Relaxed structures: Ge3Sb2Se3Te3

Biaxial strain was applied to Ge3Sb2Se3Te3 in the (001) plane. Positive strain is tensile. Indices refer to the conventional cell of the ordered crystal (C2/m). The atoms and the rest of the lattice relaxed, so that the only stress is the imposed one.

Ge3Sb2Se3Te3 (C2/m), unstable to distortion according to a learned potential, relaxed in PBEsol (GPAW):
{"group": "C2/m", "cell": {"a": 13.041, "b": 5.739, "c": 8.21, "beta": 109.94}, "sites": [["Ge", "2c", 0, 0, 0.5], ["Ge", "4i", 0.1766, 0.5, 0.3395], ["Sb", "4i", 0.1648, 0.5, 0.8324], ["Se", "2d", 0, 0.5, 0.5], ["Se", "4i", 0.1718, 0, 0.8148], ["Te", "2b", 0, 0.5, 0], ["Te", "4i", 0.1561, 0, 0.3235]]}

Ge3Sb2Se3Te3 (C2/m), unstable to distortion according to a learned potential, relaxed in LDA (CP2K):
{"group": "C2/m", "cell": {"a": 13.021, "b": 5.725, "c": 8.201, "beta": 110.23}, "sites": [["Ge", "2c", 0, 0, 0.5], ["Ge", "4i", 0.1786, 0.5, 0.3426], ["Sb", "4i", 0.1646, 0.5, 0.8325], ["Se", "2d", 0, 0.5, 0.5], ["Se", "4i", 0.1725, 0, 0.8116], ["Te", "2b", 0, 0.5, 0], ["Te", "4i", 0.1541, 0, 0.3208]]}

Ge3Sb2Se3Te3 (C2/m), +0.8% biaxial strain in the (001) plane, relaxed in PBEsol (GPAW):
{"group": "C2/m", "cell": {"a": 13.147, "b": 5.785, "c": 8.161, "beta": 109.86}, "sites": [["Ge", "2c", 0, 0, 0.5], ["Ge", "4i", 0.1767, 0.5, 0.3397], ["Sb", "4i", 0.1646, 0.5, 0.8324], ["Se", "2d", 0, 0.5, 0.5], ["Se", "4i", 0.1724, 0, 0.8152], ["Te", "2b", 0, 0.5, 0], ["Te", "4i", 0.1564, 0, 0.323]]}

Ge3Sb2Se3Te3 (C2/m), +0.8% biaxial strain in the (001) plane, relaxed in LDA (CP2K):
{"group": "C2/m", "cell": {"a": 13.125, "b": 5.771, "c": 8.154, "beta": 110.18}, "sites": [["Ge", "2c", 0, 0, 0.5], ["Ge", "4i", 0.1787, 0.5, 0.3427], ["Sb", "4i", 0.1645, 0.5, 0.8326], ["Se", "2d", 0, 0.5, 0.5], ["Se", "4i", 0.1731, 0, 0.8121], ["Te", "2b", 0, 0.5, 0], ["Te", "4i", 0.1545, 0, 0.3204]]}

Ge3Sb2Se3Te3 (C2/m), +1.6% biaxial strain in the (001) plane, relaxed in PBEsol (GPAW):
{"group": "C2/m", "cell": {"a": 13.251, "b": 5.831, "c": 8.112, "beta": 109.81}, "sites": [["Ge", "2c", 0, 0, 0.5], ["Ge", "4i", 0.1769, 0.5, 0.34], ["Sb", "4i", 0.1644, 0.5, 0.8325], ["Se", "2d", 0, 0.5, 0.5], ["Se", "4i", 0.173, 0, 0.8153], ["Te", "2b", 0, 0.5, 0], ["Te", "4i", 0.1566, 0, 0.3223]]}

Ge3Sb2Se3Te3 (C2/m), +1.6% biaxial strain in the (001) plane, relaxed in LDA (CP2K):
{"group": "C2/m", "cell": {"a": 13.229, "b": 5.816, "c": 8.11, "beta": 110.15}, "sites": [["Ge", "2c", 0, 0, 0.5], ["Ge", "4i", 0.1788, 0.5, 0.3428], ["Sb", "4i", 0.1643, 0.5, 0.8328], ["Se", "2d", 0, 0.5, 0.5], ["Se", "4i", 0.1738, 0, 0.8124], ["Te", "2b", 0, 0.5, 0], ["Te", "4i", 0.1547, 0, 0.3199]]}

Ge3Sb2Se3Te3 (C2/m), +2.4% biaxial strain in the (001) plane, relaxed in PBEsol (GPAW):
{"group": "C2/m", "cell": {"a": 13.356, "b": 5.877, "c": 8.066, "beta": 109.78}, "sites": [["Ge", "2c", 0, 0, 0.5], ["Ge", "4i", 0.1772, 0.5, 0.3403], ["Sb", "4i", 0.1643, 0.5, 0.8327], ["Se", "2d", 0, 0.5, 0.5], ["Se", "4i", 0.1736, 0, 0.8154], ["Te", "2b", 0, 0.5, 0], ["Te", "4i", 0.1567, 0, 0.3216]]}

Ge3Sb2Se3Te3 (C2/m), +2.4% biaxial strain in the (001) plane, relaxed in LDA (CP2K):
{"group": "C2/m", "cell": {"a": 13.333, "b": 5.862, "c": 8.068, "beta": 110.16}, "sites": [["Ge", "2c", 0, 0, 0.5], ["Ge", "4i", 0.179, 0.5, 0.343], ["Sb", "4i", 0.1642, 0.5, 0.8329], ["Se", "2d", 0, 0.5, 0.5], ["Se", "4i", 0.1745, 0, 0.8126], ["Te", "2b", 0, 0.5, 0], ["Te", "4i", 0.1549, 0, 0.3192]]}

Ge3Sb2Se3Te3 (C2/m), +2.4% biaxial strain in the (001) plane, other dimensions held, relaxed in PBEsol (GPAW):
{"group": "C2/m", "cell": {"a": 13.355, "b": 5.877, "c": 8.233, "beta": 110.39}, "sites": [["Ge", "2c", 0, 0, 0.5], ["Ge", "4i", 0.1773, 0.5, 0.3387], ["Sb", "4i", 0.1635, 0.5, 0.8318], ["Se", "2d", 0, 0.5, 0.5], ["Se", "4i", 0.1748, 0, 0.8144], ["Te", "2b", 0, 0.5, 0], ["Te", "4i", 0.1579, 0, 0.3247]]}

Ge3Sb2Se3Te3 (C2/m), +2.4% biaxial strain in the (001) plane, other dimensions held, relaxed in LDA (CP2K):
{"group": "C2/m", "cell": {"a": 13.334, "b": 5.862, "c": 8.225, "beta": 110.68}, "sites": [["Ge", "2c", 0, 0, 0.5], ["Ge", "4i", 0.1791, 0.5, 0.3415], ["Sb", "4i", 0.1634, 0.5, 0.8321], ["Se", "2d", 0, 0.5, 0.5], ["Se", "4i", 0.1754, 0, 0.8115], ["Te", "2b", 0, 0.5, 0], ["Te", "4i", 0.156, 0, 0.3225]]}
